Relaxed structures: SnSi3

Films of SnSi3 with (100) faces were cut to different thicknesses. Hydrogen caps every broken bond. The in-plane lattice was held at the bulk's, and all atoms relaxed.

SnSi3 (Pmma), relaxed in PBEsol (GPAW):
{"group": "Pmma", "cell": {"a": 3.956, "b": 8.128, "c": 5.709}, "sites": [["Si", "2f", 0.25, 0.5, 0.6161], ["Si", "4k", 0.25, 0.2789, 0.8842], ["Sn", "2e", 0.25, 0, 0.668]]}

The (100) surface of SnSi3 (Pmma), 4.0 Å film, hydrogen-capped, relaxed in PBEsol (GPAW):
16
Lattice="8.1276 0 0 0 5.7093 0 0 0 17.4908" pbc="T T F"
H 0 2.965 6.223
H 4.064 2.957 6.567
H 2.35 5.485 6.588
H 5.778 5.485 6.588
Sn 0 2 7.653
Si 2.204 0.677 7.79
Si 5.924 0.677 7.79
Si 4.064 2.121 7.824
Si 4.064 3.589 9.667
Si 2.204 5.032 9.701
Si 5.924 5.032 9.701
Sn 0 3.71 9.837
H 2.35 0.224 10.902
H 5.778 0.224 10.902
H 4.064 2.753 10.923
H 0 2.744 11.268

The (100) surface of SnSi3 (Pmma), 5.9 Å film, hydrogen-capped, relaxed in PBEsol (GPAW):
20
Lattice="8.1276 0 0 0 5.7093 0 0 0 19.4689" pbc="T T F"
H 0 2.87 6.077
H 4.064 3.042 6.592
H 2.424 5.512 6.624
H 5.704 5.512 6.624
Sn 0 2.002 7.57
Si 2.229 0.722 7.807
Si 5.898 0.722 7.807
Si 4.064 2.2 7.846
Si 4.064 3.619 9.734
Sn 0 3.747 9.734
Si 2.202 5.092 9.734
Si 5.925 5.092 9.734
Si 4.064 2.2 11.623
Si 2.229 0.722 11.662
Si 5.898 0.722 11.662
Sn 0 2.002 11.899
H 2.424 5.512 12.845
H 5.704 5.512 12.845
H 4.064 3.042 12.877
H 0 2.87 13.392

The (100) surface of SnSi3 (Pmma), 7.9 Å film, hydrogen-capped, relaxed in PBEsol (GPAW):
24
Lattice="8.1276 0 0 0 5.7093 0 0 0 21.4469" pbc="T T F"
H 0 2.704 5.97
H 4.064 3.021 6.613
H 2.456 5.452 6.651
H 5.671 5.452 6.651
Sn 0 1.928 7.513
Si 2.243 0.675 7.822
Si 5.885 0.675 7.822
Si 4.064 2.165 7.857
Sn 0 3.719 9.637
Si 4.064 3.556 9.764
Si 2.212 5.044 9.753
Si 5.916 5.044 9.753
Si 2.212 0.665 11.694
Si 5.916 0.665 11.694
Si 4.064 2.153 11.683
Sn 0 1.99 11.81
Si 4.064 3.544 13.59
Si 2.243 5.034 13.625
Si 5.885 5.034 13.625
Sn 0 3.781 13.934
H 2.456 0.257 14.796
H 5.671 0.257 14.796
H 4.064 2.688 14.834
H 0 3.005 15.477
